Relaxed structures: BaPd2P2

In BaPd2P2, one Pd atom in 12 (4-fold site) was replaced by Co, Ni or Pt. All runs used one cell of 30 atoms, in which the atoms and the lattice relaxed.

BaPd2P2 (Cmme), relaxed in PBEsol (our DFT code):
{"group": "Cmme", "cell": {"a": 6.15, "b": 6.156, "c": 9.843}, "sites": [["Ba", "4g", 0, 0.25, 0.7448], ["P", "4b", 0.25, 0, 0.5], ["P", "4g", 0, 0.25, 0.1259], ["Pd", "4a", 0.25, 0, 0], ["Pd", "4g", 0, 0.25, 0.3885]]}

Co substituting for Pd (4-fold site) in BaPd2P2 (Cmme), 1 in 12, relaxed in PBEsol (our DFT code):
30
Lattice="4.329 4.3299 -0.0014 -8.6901 4.362 0.0008 -0.0017 -0.0016 9.8221" pbc="T T T"
P -0.024 1.945 1.135
P -0.055 6.485 1.186
P -4.368 6.702 1.191
Ba -2.173 4.349 2.468
Ba 2.129 4.336 2.506
Ba -6.491 4.367 2.519
Pd -4.343 2.185 3.809
Pd -0.011 2.161 3.812
Pd -4.35 6.535 3.807
P -0.007 0.002 4.906
P -2.18 2.175 4.906
P 2.161 2.164 4.906
P -0.017 4.343 4.906
P -4.356 4.353 4.907
P -2.178 6.504 4.906
Pd -6.538 4.347 6.006
Pd -2.188 4.339 6.004
Pd 2.164 4.336 5.999
Ba -0.01 2.195 7.305
Ba -4.369 6.487 7.294
Ba -0.023 6.498 7.344
P -6.706 4.366 8.623
P -2.16 4.382 8.626
P 2.377 4.35 8.675
Pd -2.24 2.24 9.818
Pd 0.147 4.171 9.815
Pd -4.382 4.371 9.817
Pd -6.51 6.51 9.818
Pd -2.286 6.615 9.818
Co -4.322 8.642 9.817

Ni substituting for Pd (4-fold site) in BaPd2P2 (Cmme), 1 in 12, relaxed in PBEsol (our DFT code):
{"group": "C222", "cell": {"a": 6.135, "b": 18.387, "c": 9.824}, "sites": [["Ba", "4k", 0.25, 0.25, 0.2546], ["Ba", "8l", 0.2475, 0.4168, 0.7461], ["Ni", "2a", 0, 0, 0], ["P", "2c", 0, 0.5, 0.5], ["P", "2d", 0, 0, 0.5], ["P", "4h", 0, 0.1666, 0.5], ["P", "4h", 0, 0.3336, 0.5], ["P", "4k", 0.25, 0.25, 0.8739], ["P", "8l", 0.2339, 0.079, 0.1206], ["Pd", "2b", 0, 0.5, 0], ["Pd", "4g", 0, 0.1681, 0], ["Pd", "4g", 0, 0.3347, 0], ["Pd", "4k", 0.25, 0.25, 0.6126], ["Pd", "8l", 0.2488, 0.083, 0.388]]}

Ni substituting for Pd (4-fold site) in BaPd2P2 (Cmme), 1 in 12, relaxed in r2SCAN (our DFT code):
{"group": "C222", "cell": {"a": 6.249, "b": 18.655, "c": 10.046}, "sites": [["Ba", "4k", 0.25, 0.25, 0.2543], ["Ba", "8l", 0.248, 0.4168, 0.7454], ["Ni", "2a", 0, 0, 0], ["P", "2c", 0, 0.5, 0.5], ["P", "2d", 0, 0, 0.5], ["P", "4h", 0, 0.1671, 0.5], ["P", "4h", 0, 0.3332, 0.5], ["P", "4k", 0.25, 0.25, 0.8812], ["P", "8l", 0.232, 0.0781, 0.1118], ["Pd", "2b", 0, 0.5, 0], ["Pd", "4g", 0, 0.1674, 0], ["Pd", "4g", 0, 0.3348, 0], ["Pd", "4k", 0.25, 0.25, 0.6048], ["Pd", "8l", 0.2491, 0.0832, 0.3985]]}

Pt substituting for Pd (4-fold site) in BaPd2P2 (Cmme), 1 in 12, relaxed in PBEsol (our DFT code):
30
Lattice="4.3505 4.3434 0.0036 -8.7259 4.3683 -0.0016 0.0039 0.0043 9.8383" pbc="T T T"
Pd -4.488 4.428 0.008
Pt 4.236 4.399 0.01
P 0.004 2.144 1.244
P -4.329 2.195 1.234
P -4.345 6.6 1.212
Ba 2.144 4.346 2.535
Ba -6.545 4.358 2.509
Ba -2.201 4.36 2.502
Pd -0.017 2.17 3.823
Pd -4.381 6.538 3.825
Pd -0.024 6.529 3.83
P -2.197 2.189 4.918
P 2.167 2.174 4.92
P -4.365 4.362 4.919
P -0.009 4.353 4.921
P -2.204 6.536 4.92
P -4.372 8.708 4.922
Pd -6.549 4.367 6.014
Pd -2.186 4.363 6.011
Pd 2.177 4.355 6.017
Ba -4.362 2.198 7.331
Ba 0.001 2.191 7.309
Ba -4.364 6.525 7.331
P -6.632 4.341 8.637
P -2.202 4.339 8.6
P 2.179 4.356 8.588
Pd -2.127 2.167 9.834
Pd -0.017 4.323 9.838
Pd -6.514 6.55 9.835
Pd -2.058 6.452 9.831

Pt substituting for Pd (4-fold site) in BaPd2P2 (Cmme), 1 in 12, relaxed in r2SCAN (our DFT code) (doubtful: the cells may differ in a second way, such as a distortion that only some of them made, so their differences needn't come from the stated change):
30
Lattice="4.5438 4.4536 -0.0149 -8.9964 4.3617 0.1276 -0.107 0.0736 10.0647" pbc="T T T"
Pt 4.331 4.427 0.017
Pd 2.229 2.459 0.104
Pd -5.046 4.51 0.344
P 0.05 2.108 1.122
P -4.312 2.398 1.281
P -4.704 6.648 1.459
Ba -2.238 4.521 2.539
Ba 2.185 4.529 2.633
Ba -6.901 4.363 2.719
Pd -4.547 2.254 4.023
Pd -0.054 2.26 4.088
Pd -4.563 6.64 4.088
P 2.219 2.294 5.021
P -2.301 2.262 5.053
P -4.47 4.45 5.077
P -0.01 4.495 5.075
P 4.451 4.454 5.057
P -2.301 6.618 5.077
Pd -6.778 4.392 6.004
Pd -2.242 4.461 6.126
Pd 2.234 4.476 6.116
Ba 0.007 2.189 7.473
Ba -4.496 2.31 7.496
Ba -4.541 6.539 7.662
P -2.109 4.45 8.75
P 2.152 4.576 8.814
P -7.145 4.195 9.237
Pd -1.739 6.548 9.932
Pd -0.023 4.271 9.95
Pd -2.207 2.283 10.062

Pt substituting for Pd (4-fold site) in BaPd2P2 (Cmme), 1 in 12, relaxed in rMS-RPBEl (VASP) (doubtful: the cells may differ in a second way, such as a distortion that only some of them made, so their differences needn't come from the stated change):
30
Lattice="4.5385 4.4279 -0.0221 -8.9752 4.3251 0.1274 -0.1123 0.0624 10.1661" pbc="T T T"
Pt 4.29 4.386 0.031
Pd 2.232 2.426 0.079
Pd -5.023 4.469 0.361
P 0.05 2.101 1.093
P -4.286 2.349 1.239
P -4.691 6.601 1.468
Ba -2.231 4.466 2.576
Ba -6.895 4.331 2.739
Ba 2.179 4.496 2.665
Pd -4.544 2.228 4.102
Pd -4.553 6.589 4.119
Pd -0.056 2.241 4.171
P -2.303 2.234 5.113
P 2.218 2.287 5.061
P -4.451 4.417 5.133
P 4.44 4.423 5.1
P -0.005 4.461 5.141
P -2.292 6.557 5.101
Pd -6.759 4.353 6.016
Pd -2.233 4.424 6.189
Pd 2.233 4.443 6.176
Ba 0.012 2.161 7.552
Ba -4.496 2.291 7.566
Ba -4.519 6.502 7.718
P -2.092 4.402 8.826
P 2.147 4.531 8.878
P -7.153 4.185 9.387
Pd -1.753 6.496 10.02
Pd -2.203 2.245 10.136
Pd -0.013 4.267 10.052
